Relaxed structures: InSb

In InSb, one In atom in 18 was replaced by Sc, Re or Ir. All runs used one cell of 36 atoms, in which the atoms and the lattice relaxed.

Sc substituting for In in InSb (P3m1), 1 in 18, relaxed in r2SCAN:
{"group": "R3m", "cell": {"a": 13.878, "c": 22.828}, "sites": [["In", "3a", 0, 0, 0.1117], ["In", "3a", 0, 0, 0.7779], ["In", "9b", 0.1096, 0.5548, 0.9441], ["In", "9b", 0.1109, 0.2218, 0.6115], ["In", "9b", 0.1111, 0.2221, 0.9446], ["In", "18c", 0.0005, 0.3337, 0.4442], ["Sb", "3a", 0, 0, 0.2364], ["Sb", "3a", 0, 0, 0.5686], ["Sb", "3a", 0, 0, 0.9025], ["Sb", "9b", 0.1107, 0.5554, 0.0687], ["Sb", "9b", 0.1111, 0.2222, 0.736], ["Sb", "9b", 0.1111, 0.5555, 0.736], ["Sb", "18c", 0.0006, 0.3336, 0.5689], ["Sc", "3a", 0, 0, 0.444]]}

Sc substituting for In in InSb (P3m1), 1 in 18, relaxed in PBEsol:
{"group": "R3m", "cell": {"a": 13.805, "c": 22.727}, "sites": [["In", "3a", 0, 0, 0.1119], ["In", "3a", 0, 0, 0.778], ["In", "9b", 0.1096, 0.5548, 0.9441], ["In", "9b", 0.1109, 0.2219, 0.6116], ["In", "9b", 0.1111, 0.2222, 0.9447], ["In", "18c", 0.0005, 0.3335, 0.4442], ["Sb", "3a", 0, 0, 0.2363], ["Sb", "3a", 0, 0, 0.5686], ["Sb", "3a", 0, 0, 0.9024], ["Sb", "9b", 0.111, 0.2219, 0.4019], ["Sb", "9b", 0.111, 0.5555, 0.4027], ["Sb", "9b", 0.1111, 0.2222, 0.0692], ["Sb", "18c", 0.0007, 0.3335, 0.5688], ["Sc", "3a", 0, 0, 0.4444]]}

Re substituting for In in InSb (P3m1), 1 in 18, spin-polarized, relaxed in r2SCAN:
{"group": "R3m", "cell": {"a": 13.806, "c": 22.752}, "sites": [["In", "3a", 0, 0, 0.1107], ["In", "3a", 0, 0, 0.4446], ["In", "9b", 0.1099, 0.2199, 0.6138], ["In", "9b", 0.1101, 0.2201, 0.9423], ["In", "9b", 0.1109, 0.2217, 0.2777], ["In", "18c", 0.0017, 0.3347, 0.4445], ["Re", "3a", 0, 0, 0.7768], ["Sb", "3a", 0, 0, 0.2351], ["Sb", "3a", 0, 0, 0.5687], ["Sb", "3a", 0, 0, 0.891], ["Sb", "9b", 0.1025, 0.2049, 0.7402], ["Sb", "9b", 0.1107, 0.2215, 0.0677], ["Sb", "9b", 0.1109, 0.2219, 0.4021], ["Sb", "18c", 0.0004, 0.3322, 0.5695]]}

Re substituting for In in InSb (P3m1), 1 in 18, spin-polarized, relaxed in PBEsol:
{"group": "R3m", "cell": {"a": 13.744, "c": 22.679}, "sites": [["In", "3a", 0, 0, 0.1117], ["In", "3a", 0, 0, 0.7776], ["In", "9b", 0.1101, 0.2202, 0.2806], ["In", "9b", 0.1103, 0.2205, 0.6091], ["In", "9b", 0.1108, 0.2215, 0.9445], ["In", "18c", 0.0013, 0.3344, 0.1112], ["Re", "3a", 0, 0, 0.4436], ["Sb", "3a", 0, 0, 0.2358], ["Sb", "3a", 0, 0, 0.5563], ["Sb", "3a", 0, 0, 0.9017], ["Sb", "9b", 0.1018, 0.2035, 0.4072], ["Sb", "9b", 0.1105, 0.221, 0.734], ["Sb", "9b", 0.111, 0.2219, 0.0687], ["Sb", "18c", 0.0005, 0.3322, 0.236]]}

Ir substituting for In in InSb (P3m1), 1 in 18, relaxed in r2SCAN:
{"group": "R3m", "cell": {"a": 13.809, "c": 22.765}, "sites": [["In", "3a", 0, 0, 0.1114], ["In", "3a", 0, 0, 0.7771], ["In", "9b", 0.1092, 0.2185, 0.6089], ["In", "9b", 0.1101, 0.2201, 0.2801], ["In", "9b", 0.1107, 0.2214, 0.9445], ["In", "18c", 0.0025, 0.3358, 0.1113], ["Ir", "3a", 0, 0, 0.4434], ["Sb", "3a", 0, 0, 0.2356], ["Sb", "3a", 0, 0, 0.5564], ["Sb", "3a", 0, 0, 0.9017], ["Sb", "9b", 0.1006, 0.2011, 0.4069], ["Sb", "9b", 0.1107, 0.5554, 0.7357], ["Sb", "9b", 0.1108, 0.2216, 0.7342], ["Sb", "18c", 0.0005, 0.3327, 0.2363]]}

Ir substituting for In in InSb (P3m1), 1 in 18, relaxed in PBEsol:
{"group": "R3m", "cell": {"a": 13.734, "c": 22.604}, "sites": [["In", "3a", 0, 0, 0.1104], ["In", "3a", 0, 0, 0.445], ["In", "9b", 0.109, 0.2181, 0.942], ["In", "9b", 0.1102, 0.2205, 0.6137], ["In", "9b", 0.1107, 0.2214, 0.2779], ["In", "18c", 0.0003, 0.3313, 0.7779], ["Ir", "3a", 0, 0, 0.7761], ["Sb", "3a", 0, 0, 0.2351], ["Sb", "3a", 0, 0, 0.5694], ["Sb", "3a", 0, 0, 0.889], ["Sb", "9b", 0.1008, 0.2016, 0.7405], ["Sb", "9b", 0.1107, 0.5553, 0.0692], ["Sb", "9b", 0.1108, 0.2215, 0.0674], ["Sb", "18c", 0.0006, 0.3327, 0.5696]]}
